Relaxed structures: Sr3Ti2SnO9

One point defect at a time was put into Sr3Ti2SnO9: Sn-on-Ti antisite; Sr vacancy (site 1 of 2); Ti-on-Sr antisite (site 1 of 2). The perfect cell has 30 atoms. Its lattice was held, and the atoms relaxed.

Sr3Ti2SnO9 (P-3m1), relaxed in PBEsol:
{"group": "P-3m1", "cell": {"a": 5.579, "c": 6.845}, "sites": [["O", "3e", 0, 0.5, 0], ["O", "6i", 0.1703, 0.3407, 0.3265], ["Sn", "1b", 0, 0, 0.5], ["Sr", "1a", 0, 0, 0], ["Sr", "2d", "1/3", "2/3", 0.6727], ["Ti", "2d", "1/3", "2/3", 0.1628]]}

A neutral Sn-on-Ti antisite in Sr3Ti2SnO9 (P-3m1), 30-atom cell, relaxed in PBEsol:
30
Lattice="5.5792 0 0 -2.7896 4.8317 0 0 0 13.6909" pbc="T T T"
Sn 0 3.221 1.104
O 0 1.61 2.294
Sr 2.79 1.611 2.29
O -1.395 4.027 2.294
O 1.395 4.027 2.294
Sn 0 0 3.483
O 1.428 0.824 4.65
O 4.151 0.824 4.65
Sr 0 3.221 4.639
O 2.79 3.183 4.65
Ti 2.79 1.611 5.757
Sr 0 0 6.864
O -1.394 2.416 6.859
O 1.394 2.416 6.859
O 0 4.831 6.859
Ti 0 3.221 7.956
O 0 1.649 9.072
Sr 2.79 1.611 9.087
O -1.362 4.007 9.072
O 1.362 4.007 9.072
Sn 0 0 10.244
O 1.427 0.824 11.412
O 4.152 0.824 11.412
Sr 0 3.221 11.378
O 2.79 3.184 11.412
Ti 2.79 1.611 12.524
O 2.79 0.039 13.634
O 1.428 2.396 13.634
O 4.151 2.396 13.634
Sr 0 0 13.654

A neutral Sn-on-Ti antisite in Sr3Ti2SnO9 (P-3m1), 30-atom cell, relaxed in r2SCAN:
30
Lattice="5.5955 0 0 -2.7977 4.8458 0 0 0 13.7258" pbc="T T T"
Sn 0 3.231 1.112
O 0 1.615 2.299
Sr 2.798 1.615 2.296
O -1.399 4.038 2.299
O 1.399 4.038 2.299
Sn 0 0 3.484
Sr 0 3.231 4.647
O 1.429 0.825 4.652
O 4.166 0.825 4.652
O 2.798 3.195 4.652
Ti 2.798 1.615 5.765
Sr 0 0 6.879
O -1.398 2.423 6.875
O 1.398 2.423 6.875
O 0 4.845 6.875
Ti 0 3.231 7.981
Sr 2.798 1.615 9.113
O 0 1.651 9.101
O -1.368 4.021 9.101
O 1.368 4.021 9.101
Sn 0 0 10.273
O 1.428 0.825 11.441
O 4.167 0.825 11.441
Sr 0 3.231 11.411
O 2.798 3.197 11.441
Ti 2.798 1.615 12.56
Sr 0 0 13.691
O 2.798 0.036 13.675
O 1.43 2.405 13.675
O 4.166 2.405 13.675

A neutral Sr vacancy (site 1 of 2) in Sr3Ti2SnO9 (P-3m1), 30-atom cell, spin-polarized, relaxed in PBEsol:
{"group": "C2/m", "cell": {"a": 9.663, "b": 5.579, "c": 13.691, "beta": 90.0}, "sites": [["O", "2b", 0, 0.5, 0], ["O", "2d", 0, 0.5, 0.5], ["O", "4e", 0.25, 0.25, 0], ["O", "4f", 0.25, 0.25, 0.5], ["O", "4i", 0.1693, 0, 0.6628], ["O", "4i", 0.1771, 0, 0.1689], ["O", "8j", 0.0844, 0.2537, 0.3374], ["O", "8j", 0.0883, 0.2653, 0.8314], ["Sn", "4i", 0, 0, 0.7544], ["Sr", "2c", 0, 0, 0.5], ["Sr", "4i", 0.1666, 0.5, 0.1561], ["Sr", "4i", 0.1667, 0.5, 0.6664], ["Ti", "4i", 0.1666, 0.5, 0.4171], ["Ti", "4i", 0.1668, 0.5, 0.9201]]}

A neutral Ti-on-Sr antisite (site 1 of 2) in Sr3Ti2SnO9 (P-3m1), 30-atom cell, spin-polarized, relaxed in PBEsol (doubtful: the cell's symmetry or starting geometry may have kept it from a lower structure):
{"group": "C2/m", "cell": {"a": 9.663, "b": 5.579, "c": 13.691, "beta": 90.0}, "sites": [["O", "2b", 0, 0.5, 0], ["O", "2d", 0, 0.5, 0.5], ["O", "4e", 0.25, 0.25, 0], ["O", "4f", 0.25, 0.25, 0.5], ["O", "4i", 0.1152, 0, 0.1258], ["O", "4i", 0.1566, 0, 0.6501], ["O", "8j", 0.0973, 0.255, 0.3257], ["O", "8j", 0.1212, 0.2647, 0.8237], ["Sn", "4i", 0.0091, 0, 0.7538], ["Sr", "2c", 0, 0, 0.5], ["Sr", "4i", 0.16, 0.5, 0.1615], ["Sr", "4i", 0.1663, 0.5, 0.6591], ["Ti", "2a", 0, 0, 0], ["Ti", "4i", 0.1705, 0.5, 0.4163], ["Ti", "4i", 0.1736, 0.5, 0.9206]]}
